Crystal record: Zr2WPtSi4 (Pm)

Zr2WPtSi4 was modelled from Ti2WPtSi4 (Pm; itself made from TiSi by substitution) by replacing Ti by Zr.

We optimised the atoms and lattice with plane-wave PBE in VASP, keeping the symmetry. For comparison we relaxed it with the machine-learned potential PET-OMat-S.

Computing times, on virtual CPUs of a shared server
Method | k-points | One run
PBE (VASP) | 8×10×6 | 3.4 min on 2 CPUs
PET-OMat-S | n/a | under 1 s on 1 CPU
One run is the wall time to compute the 8-atom cell from scratch, at fixed geometry with those k-points, plus any analysis of its bands, orbitals and charges, which differs between methods.

A machine-learned potential finds that this structure, once disturbed, distorts and gains at least 7 meV per atom. The density of states is a broadened average over interpolated bands, and can be 20% or more from the value at the Fermi level itself.

data_Zr2WPtSi4
_symmetry_space_group_name_H-M 'Pm'
_symmetry_Int_Tables_number 6
_cell_length_a 5.264
_cell_length_b 3.733
_cell_length_c 6.894
_cell_angle_alpha 90
_cell_angle_beta 100.93
_cell_angle_gamma 90
loop_
_atom_site_label
_atom_site_fract_x
_atom_site_fract_y
_atom_site_fract_z
Si1 0.8529 0.5 0.5146
Si2 0.3245 0 0.4974
Si3 0.3114 0 0.9624
Si4 0.6362 0.5 0.0281
Zr1 0.7942 0 0.7929
Zr2 0.1411 0.5 0.1991
W1 0.6598 0 0.2814
Pt1 0.2799 0.5 0.7241

Property | Method and value
Formation energy (eV/atom) | PBE gives −0.542, PET-OMat-S gives −0.542
Volume per atom (Å³) | PBE gives 16.63, PET-OMat-S gives 16.56
Bulk modulus (GPa) | PET-OMat-S gives 152
Density of states at E_F (states/eV per atom) | PBE gives 0.40

It has no band gap in PBE, and the states at the Fermi level are mainly Zr d and W d.

At 0 K, PET-OMat-S finds it unstable, with imaginary vibration in a supercell of 32 atoms (down to 46i cm⁻¹).